Relaxed structures: Sc3MnRu2

In Sc3MnRu2, a fraction x of the Sc atoms was replaced by Hf. Every composition used one cell of 12 atoms with 6 of these sites, and the atoms and the lattice relaxed.

Sc3MnRu2 (P4/mmm), spin-polarized, relaxed in PBEsol (VASP):
{"group": "P4/mmm", "cell": {"a": 3.207, "c": 9.525}, "sites": [["Mn", "1d", 0.5, 0.5, 0.5], ["Ru", "2h", 0.5, 0.5, 0.1707], ["Sc", "1a", 0, 0, 0], ["Sc", "2g", 0, 0, 0.323]]}

Hf3MnRu2 (P4/mmm), spin-polarized, relaxed in PBEsol (VASP):
{"group": "P4/mmm", "cell": {"a": 3.171, "c": 9.54}, "sites": [["Hf", "1a", 0, 0, 0], ["Hf", "2g", 0, 0, 0.3395], ["Mn", "1d", 0.5, 0.5, 0.5], ["Ru", "2h", 0.5, 0.5, 0.1671]]}
